Relaxed structures: Na3InP2O8

In Na3InP2O8, one P atom in 8 was replaced by Si, Ge or Sn. All runs used one cell of 56 atoms, in which the atoms and the lattice relaxed.

Sn substituting for P in Na3InP2O8 (C2/m), 1 in 8, spin-polarized, relaxed in r2SCAN0:
56
Lattice="0.0351 5.5198 -6.9848 0.0351 -5.5198 -6.9848 -8.7271 -5.5198 0.0177" pbc="T T T"
O -4.477 -3.982 -12.12
O -0.259 -1.533 -11.93
O -2.132 -2.715 -10.75
O -6.739 -5.52 -10.598
In -4.253 -2.725 -10.481
In 0 0 -10.374
O -2.074 0 -10.17
O -6.375 -2.7 -9.994
O -3.957 -4.271 -8.978
O -8.325 -1.486 -8.971
P -3.035 -5.52 -8.942
O -3.872 -1.248 -8.942
Na -5.889 0 -8.859
P -2.952 0 -8.915
O -3.872 1.248 -8.942
P -7.356 -8.345 -8.815
O -8.241 -7.071 -8.809
O -8.241 -3.968 -8.809
P -7.356 -2.694 -8.815
Na -5.987 -5.52 -8.54
Na -1.574 -2.758 -8.461
Na -1.574 2.758 -8.461
O -2.233 -5.52 -7.679
O -2.102 0 -7.682
O -6.61 -8.471 -7.507
O -6.61 -2.568 -7.507
Na -4.322 -8.186 -6.99
Na -8.662 -5.52 -6.966
Na -0.124 -5.52 -7.025
Na -4.322 -2.854 -6.99
O -6.632 0 -6.811
O -6.45 -5.52 -6.4
O -2.103 -2.909 -6.275
O -2.103 2.909 -6.275
Na -2.738 -5.52 -5.479
Na -2.59 0 -5.488
Na -7.083 -8.049 -5.318
Na -7.083 -2.991 -5.318
P -5.7 -5.52 -5.101
O -4.512 -1.537 -5.135
Sn -5.631 0 -5.094
O -4.788 -6.755 -5
O -4.788 -4.285 -5
P -1.291 -2.8 -5.019
O -0.452 -1.483 -5.042
O -0.452 1.483 -5.042
P -1.291 2.8 -5.019
O -0.294 -3.987 -4.945
O -6.711 -5.52 -3.953
O -2.167 -2.805 -3.765
In -4.288 -2.795 -3.496
In -0.069 0 -3.495
O -2.162 0 -3.186
O -6.41 -2.82 -3.009
O -8.36 -4.034 -1.987
O -3.992 -1.249 -1.994
